Computed properties of SrCaSn2O6 (Pmn21)

SrCaSn2O6 was built from SrZrO3 (Pnma) by replacing 50% of the Sr by Ca in an ordered pattern, then replacing Zr by Sn.

Method
VASP relaxed the cell in r2SCAN, with PBE PAW potentials (O, Ca_sv, Sr_sv, Sn_d), a 520 eV cutoff, Gaussian smearing of 0.1 eV. That geometry also served for the hybrid HSE06 (VASP). A copy was also relaxed with PBEsol (VASP).

Computing times, on virtual CPUs of a shared Intel Xeon server
Method | k-points | One run
r2SCAN (VASP) | 5×4×5 | 5.3 min on 6 CPUs
PBEsol (VASP) | 5×4×5 | 3 min on 4 CPUs
HSE06 (VASP) | 3×2×3 | 16 min on 16 CPUs
One run is the wall time to compute the 20-atom cell from scratch, at fixed geometry with those k-points, plus any analysis of its bands, orbitals and charges, which differs between methods.

Properties
Property | r2SCAN | HSE06 | PBEsol
Band gap (eV) | 2.87 | 3.78 | 2.22
Formation energy (eV/atom) | −2.513 | n/a | −2.358
Volume per atom (Å³) | 12.92 | n/a | 12.87
Harmonic-mean electron mass (m_e) | 0.388 | n/a | 0.405

In r2SCAN the gap is indirect; the valence edge is mainly O p; the conduction edge is mainly Sn s, O p and O s.

Stability
At 0 K, the machine-learned potential SevenNet-0 finds no imaginary vibration in a supercell of 80 atoms.

Structure
The crystal is orthorhombic (Pmn21). Its primitive cell in POSCAR format:
SrCaSn2O6
1.0
5.7289 0 0
0 8.0044 0
0 0 5.6336
O Sr Ca Sn
12 2 2 4
Direct
0.4783 0.25 0.5981
0.5318 0.75 0.4255
0.0217 0.75 0.0981
0.9682 0.25 0.9255
0.2026 0.5489 0.7003
0.7825 0.4571 0.2842
0.2974 0.4511 0.2003
0.7175 0.5429 0.7842
0.7175 0.9571 0.7842
0.2974 0.0489 0.2003
0.7825 0.0429 0.2842
0.2026 0.9511 0.7003
0.0321 0.25 0.4927
0.4679 0.75 0.9927
0.9481 0.75 0.5141
0.5519 0.25 0.0141
0.0025 0.9993 0.0002
0.4975 0.0007 0.5002
0.4975 0.4993 0.5002
0.0025 0.5007 0.0002